Relaxed structures: PtNiCuAl3

In PtNiCuAl3, every Cu atom was replaced by Co or Ag. Each began in the structure of PtNiCuAl3, and the atoms and the lattice relaxed within its symmetry.

PtNiCuAl3 (P4mm), relaxed in AM05 (SIESTA):
{"group": "P4mm", "cell": {"a": 2.972, "c": 8.841}, "sites": [["Al", "1b", 0.5, 0.5, 0.1597], ["Al", "1b", 0.5, 0.5, 0.5165], ["Al", "1b", 0.5, 0.5, 0.8243], ["Cu", "1a", 0, 0, 0.9906], ["Ni", "1a", 0, 0, 0.6726], ["Pt", "1a", 0, 0, 0.3364]]}

PtNiCoAl3 (P4mm), relaxed in LDA (VASP):
{"group": "P4mm", "cell": {"a": 2.818, "c": 9.185}, "sites": [["Al", "1b", 0.5, 0.5, 0.1413], ["Al", "1b", 0.5, 0.5, 0.5227], ["Al", "1b", 0.5, 0.5, 0.8355], ["Co", "1a", 0, 0, 0.9905], ["Ni", "1a", 0, 0, 0.6798], ["Pt", "1a", 0, 0, 0.3301]]}

PtNiCoAl3 (P4mm), relaxed in r2SCAN-L (VASP):
{"group": "P4mm", "cell": {"a": 2.849, "c": 9.287}, "sites": [["Al", "1b", 0.5, 0.5, 0.1416], ["Al", "1b", 0.5, 0.5, 0.5225], ["Al", "1b", 0.5, 0.5, 0.8356], ["Co", "1a", 0, 0, 0.9905], ["Ni", "1a", 0, 0, 0.6798], ["Pt", "1a", 0, 0, 0.33]]}

PtNiCoAl3 (P4mm), relaxed in HSE06 (our DFT code):
{"group": "P4mm", "cell": {"a": 2.812, "c": 9.43}, "sites": [["Al", "1b", 0.5, 0.5, 0.1417], ["Al", "1b", 0.5, 0.5, 0.521], ["Al", "1b", 0.5, 0.5, 0.8369], ["Co", "1a", 0, 0, 0.9906], ["Ni", "1a", 0, 0, 0.679], ["Pt", "1a", 0, 0, 0.3308]]}

PtNiCoAl3 (P4mm), relaxed in AM05 (SIESTA):
{"group": "P4mm", "cell": {"a": 2.837, "c": 9.278}, "sites": [["Al", "1b", 0.5, 0.5, 0.1427], ["Al", "1b", 0.5, 0.5, 0.5213], ["Al", "1b", 0.5, 0.5, 0.8357], ["Co", "1a", 0, 0, 0.9907], ["Ni", "1a", 0, 0, 0.6795], ["Pt", "1a", 0, 0, 0.3301]]}

PtNiAgAl3 (P4mm), relaxed in PBEsol (our DFT code):
{"group": "P4mm", "cell": {"a": 2.981, "c": 9.44}, "sites": [["Ag", "1a", 0, 0, 0.9905], ["Al", "1b", 0.5, 0.5, 0.1825], ["Al", "1b", 0.5, 0.5, 0.5153], ["Al", "1b", 0.5, 0.5, 0.8019], ["Ni", "1a", 0, 0, 0.6629], ["Pt", "1a", 0, 0, 0.3469]]}

PtNiAgAl3 (P4mm), relaxed in LDA (VASP):
{"group": "P4mm", "cell": {"a": 2.959, "c": 9.368}, "sites": [["Ag", "1a", 0, 0, 0.9899], ["Al", "1b", 0.5, 0.5, 0.1809], ["Al", "1b", 0.5, 0.5, 0.5164], ["Al", "1b", 0.5, 0.5, 0.8024], ["Ni", "1a", 0, 0, 0.6635], ["Pt", "1a", 0, 0, 0.3469]]}

PtNiAgAl3 (P4mm), relaxed in r2SCAN-L (VASP):
{"group": "P4mm", "cell": {"a": 2.96, "c": 9.749}, "sites": [["Ag", "1a", 0, 0, 0.9897], ["Al", "1b", 0.5, 0.5, 0.1847], ["Al", "1b", 0.5, 0.5, 0.5173], ["Al", "1b", 0.5, 0.5, 0.7975], ["Ni", "1a", 0, 0, 0.6621], ["Pt", "1a", 0, 0, 0.3487]]}

PtNiAgAl3 (P4mm), relaxed in HSE06 (our DFT code):
{"group": "P4mm", "cell": {"a": 3.009, "c": 9.382}, "sites": [["Ag", "1a", 0, 0, 0.9906], ["Al", "1b", 0.5, 0.5, 0.1855], ["Al", "1b", 0.5, 0.5, 0.5143], ["Al", "1b", 0.5, 0.5, 0.8], ["Ni", "1a", 0, 0, 0.6632], ["Pt", "1a", 0, 0, 0.3464]]}

PtNiAgAl3 (P4mm), relaxed in AM05 (SIESTA):
{"group": "P4mm", "cell": {"a": 2.981, "c": 9.482}, "sites": [["Ag", "1a", 0, 0, 0.9908], ["Al", "1b", 0.5, 0.5, 0.1827], ["Al", "1b", 0.5, 0.5, 0.5151], ["Al", "1b", 0.5, 0.5, 0.8017], ["Ni", "1a", 0, 0, 0.6621], ["Pt", "1a", 0, 0, 0.3476]]}

PtNiAgAl3 (P4mm), held on the lattice of PtNiCuAl3, relaxed in r2SCAN (our DFT code):
{"group": "P4mm", "cell": {"a": 2.979, "c": 8.816}, "sites": [["Ag", "1a", 0, 0, 0.9915], ["Al", "1b", 0.5, 0.5, 0.1783], ["Al", "1b", 0.5, 0.5, 0.5145], ["Al", "1b", 0.5, 0.5, 0.8075], ["Ni", "1a", 0, 0, 0.6644], ["Pt", "1a", 0, 0, 0.3437]]}

PtNiAgAl3 (P4mm), held on the lattice of PtNiCuAl3, relaxed in PBEsol (our DFT code):
{"group": "P4mm", "cell": {"a": 2.979, "c": 8.786}, "sites": [["Ag", "1a", 0, 0, 0.9916], ["Al", "1b", 0.5, 0.5, 0.1774], ["Al", "1b", 0.5, 0.5, 0.5146], ["Al", "1b", 0.5, 0.5, 0.8084], ["Ni", "1a", 0, 0, 0.6645], ["Pt", "1a", 0, 0, 0.3435]]}

PtNiAgAl3 (P4mm), held on the lattice of PtNiCuAl3, relaxed in LDA (VASP):
{"group": "P4mm", "cell": {"a": 2.955, "c": 8.734}, "sites": [["Ag", "1a", 0, 0, 0.9911], ["Al", "1b", 0.5, 0.5, 0.1762], ["Al", "1b", 0.5, 0.5, 0.5156], ["Al", "1b", 0.5, 0.5, 0.8085], ["Ni", "1a", 0, 0, 0.665], ["Pt", "1a", 0, 0, 0.3436]]}

PtNiAgAl3 (P4mm), held on the lattice of PtNiCuAl3, relaxed in r2SCAN-L (VASP):
{"group": "P4mm", "cell": {"a": 2.989, "c": 8.821}, "sites": [["Ag", "1a", 0, 0, 0.9914], ["Al", "1b", 0.5, 0.5, 0.1783], ["Al", "1b", 0.5, 0.5, 0.5149], ["Al", "1b", 0.5, 0.5, 0.807], ["Ni", "1a", 0, 0, 0.6647], ["Pt", "1a", 0, 0, 0.3437]]}

PtNiAgAl3 (P4mm), held on the lattice of PtNiCuAl3, relaxed in HSE06 (our DFT code):
{"group": "P4mm", "cell": {"a": 3.02, "c": 8.637}, "sites": [["Ag", "1a", 0, 0, 0.9926], ["Al", "1b", 0.5, 0.5, 0.1788], ["Al", "1b", 0.5, 0.5, 0.5138], ["Al", "1b", 0.5, 0.5, 0.8088], ["Ni", "1a", 0, 0, 0.6632], ["Pt", "1a", 0, 0, 0.3427]]}

PtNiAgAl3 (P4mm), held on the lattice of PtNiCuAl3, relaxed in AM05 (SIESTA):
{"group": "P4mm", "cell": {"a": 2.972, "c": 8.842}, "sites": [["Ag", "1a", 0, 0, 0.9915], ["Al", "1b", 0.5, 0.5, 0.1776], ["Al", "1b", 0.5, 0.5, 0.5145], ["Al", "1b", 0.5, 0.5, 0.8081], ["Ni", "1a", 0, 0, 0.664], ["Pt", "1a", 0, 0, 0.3443]]}
